Relaxed structures: ZnO

The amount of Ca in ZnO was varied, by putting it in place of one Zn atom in cells of 54, 32 and 16 atoms. In each cell the atoms and the lattice relaxed.

Ca substituting for Zn in ZnO (Fm-3m), 3.7% Ca, relaxed in HSE06 (our DFT code):
{"group": "Fm-3m", "cell": {"a": 12.882}, "sites": [["Ca", "4a", 0, 0, 0], ["O", "4b", 0, 0, 0.5], ["O", "24e", 0, 0, 0.1748], ["O", "32f", 0.1666, 0.1666, 0.1666], ["O", "48i", 0, 0.1671, 0.3329], ["Zn", "24e", 0, 0, 0.3338], ["Zn", "32f", 0.1665, 0.1665, 0.3335], ["Zn", "48h", 0, 0.1683, 0.1683]]}

Ca substituting for Zn in ZnO (Fm-3m), 3.7% Ca, relaxed in PBEsol (our DFT code):
{"group": "Fm-3m", "cell": {"a": 12.851}, "sites": [["Ca", "4a", 0, 0, 0], ["O", "4b", 0, 0, 0.5], ["O", "24e", 0, 0, 0.175], ["O", "32f", 0.1666, 0.1666, 0.1666], ["O", "48i", 0, 0.1671, 0.3329], ["Zn", "24e", 0, 0, 0.3339], ["Zn", "32f", 0.1665, 0.1665, 0.3335], ["Zn", "48h", 0, 0.1682, 0.1682]]}

Ca substituting for Zn in ZnO (Fm-3m), 3.7% Ca, relaxed in r2SCAN (our DFT code):
{"group": "Fm-3m", "cell": {"a": 12.862}, "sites": [["Ca", "4a", 0, 0, 0], ["O", "4b", 0, 0, 0.5], ["O", "24e", 0, 0, 0.1751], ["O", "32f", 0.1666, 0.1666, 0.1666], ["O", "48i", 0, 0.1671, 0.3329], ["Zn", "24e", 0, 0, 0.3339], ["Zn", "32f", 0.1665, 0.1665, 0.3335], ["Zn", "48h", 0, 0.1683, 0.1683]]}

Ca substituting for Zn in ZnO (Fm-3m), 6.25% Ca, relaxed in HSE06 (our DFT code):
{"group": "Im-3m", "cell": {"a": 8.616}, "sites": [["Ca", "2a", 0, 0, 0], ["O", "8c", 0.25, 0.25, 0.25], ["O", "12d", 0, 0.25, 0.5], ["O", "12e", 0, 0, 0.2619], ["Zn", "6b", 0, 0, 0.5], ["Zn", "24h", 0, 0.2529, 0.2529]]}

Ca substituting for Zn in ZnO (Fm-3m), 6.25% Ca, relaxed in PBEsol (our DFT code):
{"group": "Im-3m", "cell": {"a": 8.593}, "sites": [["Ca", "2a", 0, 0, 0], ["O", "8c", 0.25, 0.25, 0.25], ["O", "12d", 0, 0.25, 0.5], ["O", "12e", 0, 0, 0.2622], ["Zn", "6b", 0, 0, 0.5], ["Zn", "24h", 0, 0.2528, 0.2528]]}

Ca substituting for Zn in ZnO (Fm-3m), 6.25% Ca, relaxed in r2SCAN (our DFT code):
{"group": "Im-3m", "cell": {"a": 8.602}, "sites": [["Ca", "2a", 0, 0, 0], ["O", "8c", 0.25, 0.25, 0.25], ["O", "12d", 0, 0.25, 0.5], ["O", "12e", 0, 0, 0.2624], ["Zn", "6b", 0, 0, 0.5], ["Zn", "24h", 0, 0.2529, 0.2529]]}

Ca substituting for Zn in ZnO (Fm-3m), 12.5% Ca, relaxed in HSE06 (our DFT code):
{"group": "Fm-3m", "cell": {"a": 8.679}, "sites": [["Ca", "4a", 0, 0, 0], ["O", "8c", 0.25, 0.25, 0.25], ["O", "24e", 0, 0, 0.2584], ["Zn", "4b", 0, 0, 0.5], ["Zn", "24d", 0, 0.25, 0.25]]}

Ca substituting for Zn in ZnO (Fm-3m), 12.5% Ca, relaxed in PBEsol (our DFT code):
{"group": "Fm-3m", "cell": {"a": 8.654}, "sites": [["Ca", "4a", 0, 0, 0], ["O", "8c", 0.25, 0.25, 0.25], ["O", "24e", 0, 0, 0.2587], ["Zn", "4b", 0, 0, 0.5], ["Zn", "24d", 0, 0.25, 0.25]]}

Ca substituting for Zn in ZnO (Fm-3m), 12.5% Ca, relaxed in r2SCAN (our DFT code):
{"group": "Fm-3m", "cell": {"a": 8.667}, "sites": [["Ca", "4a", 0, 0, 0], ["O", "8c", 0.25, 0.25, 0.25], ["O", "24e", 0, 0, 0.2588], ["Zn", "4b", 0, 0, 0.5], ["Zn", "24d", 0, 0.25, 0.25]]}

Ca substituting for Zn in ZnO (Fm-3m), 12.5% Ca, relaxed in AM05 (Quantum ESPRESSO):
{"group": "Fm-3m", "cell": {"a": 8.668}, "sites": [["Ca", "4a", 0, 0, 0], ["O", "8c", 0.25, 0.25, 0.25], ["O", "24e", 0, 0, 0.2587], ["Zn", "4b", 0, 0, 0.5], ["Zn", "24d", 0, 0.25, 0.25]]}
